Computed properties of LuHBr (R-3m)

This crystal was modelled from LuHCl (R-3m) by replacing Cl by Br.

Method
Structure relaxed by r2SCAN+D3(BJ) in our DFT code. Relaxed separately: the hybrid HSE06+D3(BJ) (our DFT code), rVV10 (our DFT code) and BEEF-vdW (VASP).

Computing times, on virtual CPUs of a shared Intel Xeon server
Method | k-points | One run
r2SCAN+D3(BJ) (our DFT code) | 12×12×12 | 2.2 min on 2 CPUs
rVV10 (our DFT code) | 12×12×12 | 2.3 min on 1 CPU
BEEF-vdW (VASP) | 12×12×12 | not given
r2SCAN (our DFT code) | 12×12×12 | 3.1 min on 1 CPU
HSE06+D3(BJ) (our DFT code) | 10×10×10 | 2.1 min on 12 CPUs
One run is the wall time to compute the 6-atom cell from scratch, at fixed geometry with those k-points, plus any analysis of its bands, orbitals and charges, which differs between methods.

The formation energy's elemental references include the Br2 molecule. HSE06+D3(BJ) (our DFT code): In tests on layered crystals, this functional made a layer's own lattice about 1% too small, and put the layers about 3% too close. HSE06+D3(BJ) tends to make a metal's bands too wide and its moments too large, so a GGA is often nearer to measurement. BEEF-vdW is a GGA with nonlocal correlation for dispersion forces, fitted with surface chemistry in mind. The density of states is a broadened average over interpolated bands, and can be 20% or more from the value at the Fermi level itself. A review of the runs doubts the density of states from BEEF-vdW (VASP), as the average over energy may be far from the value at the Fermi level itself, and can even change the other way.

Structure
Trigonal, R-3m (No. 166, hexagonal axes), with a = 3.687 Å, c = 28.428 Å
H 6c (0, 0, 0.1958)
Br 6c (0, 0, 0.3902)
Lu 6c (0, 0, 0.1217)

Stability
At 0 K, r2SCAN+D3(BJ) finds no imaginary vibration at the zone centre.

Properties
Property | r2SCAN+D3(BJ) | HSE06+D3(BJ) | rVV10 | BEEF-vdW
Formation energy (eV/atom) | −1.468 | −1.469 | −1.307 | −1.206
Volume per atom (Å³) | 18.59 | 18.05 | 19.04 | 20.10
Bulk modulus (GPa) | n/a | n/a | 38 | n/a
Density of states at E_F (states/eV per atom) | 0.12 | 0.10 | 0.13 | 0.16
Shear modulus (GPa) | n/a | n/a | 18 | n/a
Highest phonon at Γ (cm⁻¹) | 1187 | n/a | 1127 | n/a

It has no band gap in r2SCAN+D3(BJ), and the states at the Fermi level are mainly Lu d. It has none in HSE06+D3(BJ) either.